Relaxed structures: LiYMo3O8

In LiYMo3O8, one O atom in 24 (next to 1 Li) was replaced by N or S. All runs used one cell of 39 atoms, in which the atoms and the lattice relaxed.

LiYMo3O8 (P3m1), relaxed in r2SCAN:
{"group": "P3m1", "cell": {"a": 5.775, "c": 5.183}, "sites": [["Li", "1a", 0, 0, 0.9882], ["Mo", "3d", 0.3744, 0.1872, 0.4299], ["O", "1a", 0, 0, 0.6271], ["O", "1c", "2/3", "1/3", 0.1546], ["O", "3d", 0.1557, 0.3114, 0.2143], ["O", "3d", 0.5028, 0.0056, 0.6593], ["Y", "1b", "1/3", "2/3", 0.9556]]}

LiYMo3O8 (P3m1), relaxed in r2SCAN+SOC:
{"group": "P3m1", "cell": {"a": 5.776, "c": 5.182}, "sites": [["Li", "1a", 0, 0, 0.0118], ["Mo", "3d", 0.3743, 0.1872, 0.5701], ["O", "1a", 0, 0, 0.3728], ["O", "1c", "2/3", "1/3", 0.8453], ["O", "3d", 0.1557, 0.3114, 0.7857], ["O", "3d", 0.5027, 0.0055, 0.3408], ["Y", "1b", "1/3", "2/3", 0.0444]]}

LiYMo3O8 (P3m1), relaxed in HSEsol:
{"group": "P3m1", "cell": {"a": 5.711, "c": 5.143}, "sites": [["Li", "1a", 0, 0, 0.9877], ["Mo", "3d", 0.3745, 0.1872, 0.4301], ["O", "1a", 0, 0, 0.6259], ["O", "1c", "2/3", "1/3", 0.1566], ["O", "3d", 0.1557, 0.3113, 0.2153], ["O", "3d", 0.5027, 0.0054, 0.6578], ["Y", "1b", "1/3", "2/3", 0.956]]}

N substituting for O (next to 1 Li) in LiYMo3O8 (P3m1), 1 in 24, relaxed in r2SCAN:
{"group": "R3", "cell": {"a": 10.012, "c": 15.56}, "sites": [["Li", "3a", 0, 0, 0.004], ["Li", "3a", 0, 0, 0.3374], ["Li", "3a", 0, 0, 0.6692], ["Mo", "9b", 0, 0.8165, 0.8549], ["Mo", "9b", 0.0006, 0.8132, 0.5234], ["Mo", "9b", 0.1467, 0.6674, 0.8571], ["N", "3a", 0, 0, 0.7949], ["O", "3a", 0, 0, 0.1248], ["O", "3a", 0, 0, 0.4577], ["O", "9b", 0, 0.1564, 0.929], ["O", "9b", 0, 0.1558, 0.2619], ["O", "9b", 0.0003, 0.5028, 0.781], ["O", "9b", 0.0022, 0.5033, 0.1134], ["O", "9b", 0.0032, 0.6697, 0.2814], ["O", "9b", 0.1558, 0.0001, 0.5946], ["O", "9b", 0.1657, 0.83, 0.7802], ["Y", "9b", 0.0002, 0.3328, 0.6817]]}

N substituting for O (next to 1 Li) in LiYMo3O8 (P3m1), 1 in 24, relaxed in PBEsol:
{"group": "R3", "cell": {"a": 9.976, "c": 15.508}, "sites": [["Li", "3a", 0, 0, 0.0042], ["Li", "3a", 0, 0, 0.3378], ["Li", "3a", 0, 0, 0.6699], ["Mo", "9b", 0, 0.8167, 0.8549], ["Mo", "9b", 0.0004, 0.8135, 0.5236], ["Mo", "9b", 0.147, 0.6671, 0.8572], ["N", "3a", 0, 0, 0.7954], ["O", "3a", 0, 0, 0.1252], ["O", "3a", 0, 0, 0.4583], ["O", "9b", 0.0001, 0.1567, 0.9289], ["O", "9b", 0.0002, 0.5025, 0.7806], ["O", "9b", 0.0023, 0.5034, 0.1131], ["O", "9b", 0.0029, 0.6694, 0.281], ["O", "9b", 0.156, 0, 0.262], ["O", "9b", 0.156, 0, 0.5947], ["O", "9b", 0.1658, 0.8299, 0.7799], ["Y", "9b", 0.0004, 0.3329, 0.6819]]}

N substituting for O (next to 1 Li) in LiYMo3O8 (P3m1), 1 in 24, relaxed in r2SCAN+SOC:
{"group": "R3", "cell": {"a": 10.012, "c": 15.563}, "sites": [["Li", "3a", 0, 0, 0.004], ["Li", "3a", 0, 0, 0.3374], ["Li", "3a", 0, 0, 0.6692], ["Mo", "9b", 0.0001, 0.8166, 0.8549], ["Mo", "9b", 0.0005, 0.8131, 0.5235], ["Mo", "9b", 0.1467, 0.6673, 0.857], ["N", "3a", 0, 0, 0.7949], ["O", "3a", 0, 0, 0.1247], ["O", "3a", 0, 0, 0.4577], ["O", "9b", 0.0001, 0.1564, 0.929], ["O", "9b", 0.0002, 0.5026, 0.781], ["O", "9b", 0.0022, 0.5034, 0.1135], ["O", "9b", 0.0032, 0.6698, 0.2814], ["O", "9b", 0.1557, 0.0001, 0.2618], ["O", "9b", 0.1557, 0, 0.5946], ["O", "9b", 0.1658, 0.83, 0.7802], ["Y", "9b", 0.0002, 0.3328, 0.6818]]}

N substituting for O (next to 1 Li) in LiYMo3O8 (P3m1), 1 in 24, relaxed in HSE06:
{"group": "R3", "cell": {"a": 9.966, "c": 15.544}, "sites": [["Li", "3a", 0, 0, 0.0039], ["Li", "3a", 0, 0, 0.3374], ["Li", "3a", 0, 0, 0.6691], ["Mo", "9b", 0.0001, 0.8162, 0.8549], ["Mo", "9b", 0.0006, 0.8128, 0.5232], ["Mo", "9b", 0.1466, 0.6675, 0.857], ["N", "3a", 0, 0, 0.7958], ["O", "3a", 0, 0, 0.125], ["O", "3a", 0, 0, 0.458], ["O", "9b", 0, 0.1565, 0.9287], ["O", "9b", 0.0002, 0.1558, 0.2617], ["O", "9b", 0.0003, 0.5028, 0.7819], ["O", "9b", 0.0022, 0.5037, 0.114], ["O", "9b", 0.003, 0.6697, 0.2804], ["O", "9b", 0.1558, 0.0001, 0.5944], ["O", "9b", 0.1655, 0.8296, 0.7808], ["Y", "9b", 0.0001, 0.3326, 0.6813]]}

S substituting for O (next to 1 Li) in LiYMo3O8 (P3m1), 1 in 24, relaxed in r2SCAN:
{"group": "R3", "cell": {"a": 10.069, "c": 15.758}, "sites": [["Li", "3a", 0, 0, 0.0054], ["Li", "3a", 0, 0, 0.3382], ["Li", "3a", 0, 0, 0.6417], ["Mo", "9b", 0.001, 0.8057, 0.8605], ["Mo", "9b", 0.0054, 0.8185, 0.1931], ["Mo", "9b", 0.1494, 0.6732, 0.1875], ["O", "3a", 0, 0, 0.1282], ["O", "3a", 0, 0, 0.456], ["O", "9b", 0.0027, 0.5091, 0.1156], ["O", "9b", 0.0038, 0.1604, 0.5892], ["O", "9b", 0.0053, 0.5023, 0.78], ["O", "9b", 0.0145, 0.6769, 0.2829], ["O", "9b", 0.1579, 0.0029, 0.2651], ["O", "9b", 0.1581, 0.0011, 0.9308], ["O", "9b", 0.1673, 0.8264, 0.7861], ["S", "3a", 0, 0, 0.7729], ["Y", "9b", 0.0018, 0.3276, 0.6831]]}

S substituting for O (next to 1 Li) in LiYMo3O8 (P3m1), 1 in 24, relaxed in PBEsol:
{"group": "R3", "cell": {"a": 10.03, "c": 15.701}, "sites": [["Li", "3a", 0, 0, 0.0057], ["Li", "3a", 0, 0, 0.3386], ["Li", "3a", 0, 0, 0.6419], ["Mo", "9b", 0.001, 0.8063, 0.8605], ["Mo", "9b", 0.0052, 0.8187, 0.1932], ["Mo", "9b", 0.1497, 0.6731, 0.1876], ["O", "3a", 0, 0, 0.1285], ["O", "3a", 0, 0, 0.4566], ["O", "9b", 0.0024, 0.509, 0.1152], ["O", "9b", 0.004, 0.1611, 0.5893], ["O", "9b", 0.0055, 0.5022, 0.7799], ["O", "9b", 0.0141, 0.6767, 0.2825], ["O", "9b", 0.1583, 0.003, 0.2653], ["O", "9b", 0.1583, 0.0011, 0.9307], ["O", "9b", 0.1674, 0.8267, 0.7858], ["S", "3a", 0, 0, 0.7732], ["Y", "9b", 0.0017, 0.3277, 0.6831]]}

S substituting for O (next to 1 Li) in LiYMo3O8 (P3m1), 1 in 24, relaxed in r2SCAN+SOC:
{"group": "R3", "cell": {"a": 10.07, "c": 15.757}, "sites": [["Li", "3a", 0, 0, 0.0055], ["Li", "3a", 0, 0, 0.3382], ["Li", "3a", 0, 0, 0.6417], ["Mo", "9b", 0.001, 0.8057, 0.8605], ["Mo", "9b", 0.0053, 0.8184, 0.1931], ["Mo", "9b", 0.1494, 0.6732, 0.1874], ["O", "3a", 0, 0, 0.1282], ["O", "3a", 0, 0, 0.456], ["O", "9b", 0.0027, 0.5091, 0.1156], ["O", "9b", 0.0038, 0.1604, 0.5892], ["O", "9b", 0.0053, 0.5022, 0.78], ["O", "9b", 0.0145, 0.6769, 0.2829], ["O", "9b", 0.1579, 0.0028, 0.2651], ["O", "9b", 0.1581, 0.0012, 0.9309], ["O", "9b", 0.1673, 0.8264, 0.7861], ["S", "3a", 0, 0, 0.773], ["Y", "9b", 0.0017, 0.3276, 0.683]]}

S substituting for O (next to 1 Li) in LiYMo3O8 (P3m1), 1 in 24, relaxed in HSE06:
{"group": "R3", "cell": {"a": 10.026, "c": 15.743}, "sites": [["Li", "3a", 0, 0, 0.0052], ["Li", "3a", 0, 0, 0.3382], ["Li", "3a", 0, 0, 0.6422], ["Mo", "9b", 0.0008, 0.8051, 0.8603], ["Mo", "9b", 0.0053, 0.818, 0.1928], ["Mo", "9b", 0.1492, 0.6731, 0.1876], ["O", "3a", 0, 0, 0.1284], ["O", "3a", 0, 0, 0.4565], ["O", "9b", 0.0026, 0.5095, 0.1164], ["O", "9b", 0.0037, 0.1601, 0.5892], ["O", "9b", 0.0051, 0.5025, 0.7808], ["O", "9b", 0.0143, 0.677, 0.2819], ["O", "9b", 0.1577, 0.0026, 0.2647], ["O", "9b", 0.158, 0.0011, 0.9306], ["O", "9b", 0.1667, 0.8261, 0.7866], ["S", "3a", 0, 0, 0.7734], ["Y", "9b", 0.0018, 0.3285, 0.6824]]}

S substituting for O (next to 1 Li) in LiYMo3O8 (P3m1), 1 in 24, relaxed in HSEsol:
{"group": "R3", "cell": {"a": 9.957, "c": 15.636}, "sites": [["Li", "3a", 0, 0, 0.0055], ["Li", "3a", 0, 0, 0.3384], ["Li", "3a", 0, 0, 0.6418], ["Mo", "9b", 0.0009, 0.8055, 0.8605], ["Mo", "9b", 0.0054, 0.8183, 0.1931], ["Mo", "9b", 0.1494, 0.6733, 0.1874], ["O", "3a", 0, 0, 0.1286], ["O", "3a", 0, 0, 0.4565], ["O", "9b", 0.0025, 0.5092, 0.116], ["O", "9b", 0.004, 0.1604, 0.589], ["O", "9b", 0.0054, 0.5022, 0.7805], ["O", "9b", 0.0145, 0.677, 0.2823], ["O", "9b", 0.1579, 0.0029, 0.2648], ["O", "9b", 0.158, 0.0012, 0.9304], ["O", "9b", 0.1671, 0.8263, 0.7866], ["S", "3a", 0, 0, 0.7729], ["Y", "9b", 0.0019, 0.3276, 0.6829]]}
